Orthorhombic TmFe2Co4Sn6 from first principles

The starting structure is that of HoFe6Ga6 (Immm), with Ho replaced by Tm, the Fe on one of its sites replaced by Co, and Ga replaced by Sn.

Method
VASP relaxed the atoms and the lattice in PBE, with PBE PAW potentials (Fe_pv, Co, Sn_d, Tm_3), a 520 eV cutoff, Gaussian smearing of 0.1 eV and 5×3×3 k-points along the computed cell's own vectors. The spins are collinear and spin–orbit coupling is left out, so no moment has an orbital part. An atom's moment is the part within a sphere round it, so the atoms' moments needn't add up to the cell's. In a test, such moments on V to Ni lay typically 0.2 to 0.4 μB from measured ordered moments. In a test, a search of spin orders like the one below ended with antiparallel spins for three in four known antiferromagnets, and with parallel ones for seven in eight ferromagnets.

Computing times, on virtual CPUs of a shared Intel Xeon server
Method | k-points | Work | Runs | Total CPU time
PBE (VASP) | 5×3×3 | 1 cell of 26 atoms, relaxed | 9 | 10 h
A total includes any relaxation, mostly from another method's geometry, and further runs for band edges, spin states, other properties or references, whose cells and meshes can differ.

The 4f electrons of Tm are frozen in the core, as in Tm³⁺, so no computed moment includes theirs. By Hund's rules the free ion has 7 μB, from spin and orbit together, and a crystal's field can lower that. The PBE formation energy is against the pure elements, each relaxed by the same method, and has no fitted corrections. In a test on known compounds, such values lay typically 0.05 eV per atom from measured enthalpies, and over 0.18 in one case of ten. It doesn't show whether the crystal is stable against other compounds.

Structure
The crystal is orthorhombic (Immm). Its 26-atom cell in POSCAR format:
TmFe2Co4Sn6
1.0
5.4706 0 0
0 -8.7247 0
0 0 -9.1917
Fe Co Sn Tm
4 8 12 2
Direct
0 0.747 0.5
0.5 0.753 0
0.5 0.247 0
0 0.253 0.5
0.25 0.75 0.25
0.25 0.25 0.75
0.75 0.75 0.75
0.25 0.75 0.75
0.75 0.25 0.75
0.75 0.75 0.25
0.25 0.25 0.25
0.75 0.25 0.25
0 0.5 0.6716
0.5 0 0.8284
0 0 0.3342
0 0 0.6658
0 0.6652 0
0 0.3348 0
0.5 0 0.1716
0 0.5 0.3284
0.5 0.5 0.8342
0.5 0.5 0.1658
0.5 0.1652 0.5
0.5 0.8348 0.5
0 0 0
0.5 0.5 0.5

Spin moments in μB, without the 4f electrons of Tm, in the same order of atoms:
PBE: 2.26 2.26 −2.26 −2.26 0.76 −0.76 0.76 0.76 −0.76 0.76 −0.76 −0.76 0.00 0.00 0.00 0.00 −0.04 0.04 0.00 0.00 0.00 0.00 0.04 −0.04 0.00 0.00

Results
Property | Method and value
Net spin moment of the 26-atom cell, without the 4f electrons of Tm | PBE gives 0.00 μB
Formation energy | PBE gives −0.112 eV/atom
Volume | PBE gives 16.87 Å³ per atom

In PBE the state given has antiparallel spins that cancel, and no gap or one of under 0.1 eV. Its spins started with sizes of 3 μB on Fe and 2.5 μB on Co. The cell was doubled to hold this order. The crystal was first relaxed from a start with parallel spins, and two other patterns of signs were then tried at that geometry. The lower lay 15 meV per atom of Co or Fe below the first state, so it was relaxed in its turn and is the one given. The first had parallel spins, with a net moment of 15.74 μB for this cell. An order that wasn't tried may lie lower. The relaxation kept the symmetry of the atoms and their starting spins. Any distortions of under 0.02 Å were then averaged out.